Relaxed structures: TiTaNbC3

In TiTaNbC3, one Ta atom in 5 was replaced by Zr, Mo or W. All runs used one cell of 30 atoms, in which the atoms and the lattice relaxed.

TiTaNbC3 (I4mm), relaxed in LDA (VASP):
{"group": "I4mm", "cell": {"a": 3.099, "c": 13.133}, "sites": [["C", "2a", 0, 0, 0.1648], ["C", "2a", 0, 0, 0.4995], ["C", "2a", 0, 0, 0.8357], ["Nb", "2a", 0, 0, 0.663], ["Ta", "2a", 0, 0, 0.3365], ["Ti", "2a", 0, 0, 0.0005]]}

Zr substituting for Ta in TiTaNbC3 (I4mm), 1 in 5, relaxed in LDA (VASP):
{"group": "I4", "cell": {"a": 6.957, "c": 13.165}, "sites": [["C", "2a", 0, 0, 0.1034], ["C", "2a", 0, 0, 0.436], ["C", "2a", 0, 0, 0.7613], ["C", "8c", 0.1001, 0.7002, 0.2648], ["C", "8c", 0.1002, 0.7003, 0.5996], ["C", "8c", 0.1007, 0.6939, 0.9356], ["Nb", "2a", 0, 0, 0.265], ["Nb", "8c", 0.1001, 0.6995, 0.7627], ["Ta", "8c", 0.1017, 0.7009, 0.4363], ["Ti", "2a", 0, 0, 0.5996], ["Ti", "8c", 0.0995, 0.6998, 0.1009], ["Zr", "2a", 0, 0, 0.935]]}

Mo substituting for Ta in TiTaNbC3 (I4mm), 1 in 5, relaxed in LDA (VASP):
{"group": "I4", "cell": {"a": 6.919, "c": 13.099}, "sites": [["C", "2a", 0, 0, 0.0987], ["C", "2a", 0, 0, 0.4352], ["C", "2a", 0, 0, 0.7648], ["C", "8c", 0.1003, 0.6996, 0.265], ["C", "8c", 0.1007, 0.6996, 0.5996], ["C", "8c", 0.101, 0.7, 0.9358], ["Mo", "2a", 0, 0, 0.9386], ["Nb", "2a", 0, 0, 0.2621], ["Nb", "8c", 0.0996, 0.701, 0.7636], ["Ta", "8c", 0.1028, 0.6982, 0.4363], ["Ti", "2a", 0, 0, 0.6], ["Ti", "8c", 0.0997, 0.7004, 0.0999]]}

W substituting for Ta in TiTaNbC3 (I4mm), 1 in 5, relaxed in LDA (VASP):
{"group": "I4", "cell": {"a": 6.917, "c": 13.109}, "sites": [["C", "2a", 0, 0, 0.098], ["C", "2a", 0, 0, 0.4353], ["C", "2a", 0, 0, 0.7661], ["C", "8c", 0.1001, 0.6997, 0.265], ["C", "8c", 0.1003, 0.6996, 0.5995], ["C", "8c", 0.1005, 0.7022, 0.9357], ["Nb", "2a", 0, 0, 0.2616], ["Nb", "8c", 0.1, 0.7005, 0.7631], ["Ta", "8c", 0.1004, 0.699, 0.4364], ["Ti", "2a", 0, 0, 0.6006], ["Ti", "8c", 0.1001, 0.6999, 0.1002], ["W", "2a", 0, 0, 0.9386]]}

W substituting for Ta in TiTaNbC3 (I4mm), 1 in 5, relaxed in r2SCAN (VASP):
{"group": "I4", "cell": {"a": 6.997, "c": 13.27}, "sites": [["C", "2a", 0, 0, 0.0979], ["C", "2a", 0, 0, 0.4351], ["C", "2a", 0, 0, 0.7661], ["C", "8c", 0.1002, 0.6997, 0.2654], ["C", "8c", 0.1003, 0.6997, 0.5992], ["C", "8c", 0.1007, 0.7017, 0.9356], ["Nb", "2a", 0, 0, 0.261], ["Nb", "8c", 0.0997, 0.7009, 0.7625], ["Ta", "8c", 0.1017, 0.6985, 0.4368], ["Ti", "2a", 0, 0, 0.6002], ["Ti", "8c", 0.1, 0.6998, 0.1003], ["W", "2a", 0, 0, 0.9402]]}
